Relaxed structures: TaTe2

A uniaxial stress strained TaTe2 along [100]. Positive strain is tensile. The atoms and the rest of the lattice relaxed, so that the only stress is the imposed one.

TaTe2 (C2/m), -1.5% uniaxial strain along [100], relaxed in PBE+D3(BJ) (VASP):
{"group": "C2/m", "cell": {"a": 14.28, "b": 3.622, "c": 9.256, "beta": 109.89}, "sites": [["Ta", "2a", 0, 0, 0], ["Ta", "4i", 0.1375, 0.5, 0.2886], ["Te", "4i", 0.0011, 0, 0.69], ["Te", "4i", 0.153, 0.5, 0.0093], ["Te", "4i", 0.2008, 0.5, 0.6204]]}

TaTe2 (C2/m), -3% uniaxial strain along [100], relaxed in PBE+D3(BJ) (VASP):
{"group": "C2/m", "cell": {"a": 14.062, "b": 3.641, "c": 9.263, "beta": 109.67}, "sites": [["Ta", "2a", 0, 0, 0], ["Ta", "4i", 0.1371, 0.5, 0.2885], ["Te", "4i", 0.0029, 0, 0.691], ["Te", "4i", 0.1543, 0.5, 0.0103], ["Te", "4i", 0.1998, 0.5, 0.6194]]}

TaTe2 (C2/m), -4.5% uniaxial strain along [100], relaxed in PBE+D3(BJ) (VASP):
{"group": "C2/m", "cell": {"a": 13.844, "b": 3.663, "c": 9.275, "beta": 109.54}, "sites": [["Ta", "2a", 0, 0, 0], ["Ta", "4i", 0.1369, 0.5, 0.2883], ["Te", "4i", 0.0044, 0, 0.692], ["Te", "4i", 0.1554, 0.5, 0.0113], ["Te", "4i", 0.1987, 0.5, 0.6185]]}

TaTe2 (C2/m), -4.5% uniaxial strain along [100], other dimensions held, relaxed in PBE+D3(BJ) (VASP):
{"group": "C2/m", "cell": {"a": 13.845, "b": 3.605, "c": 9.199, "beta": 109.23}, "sites": [["Ta", "2a", 0, 0, 0], ["Ta", "4i", 0.137, 0.5, 0.288], ["Te", "4i", 0.005, 0, 0.6904], ["Te", "4i", 0.1559, 0.5, 0.0093], ["Te", "4i", 0.1982, 0.5, 0.6192]]}
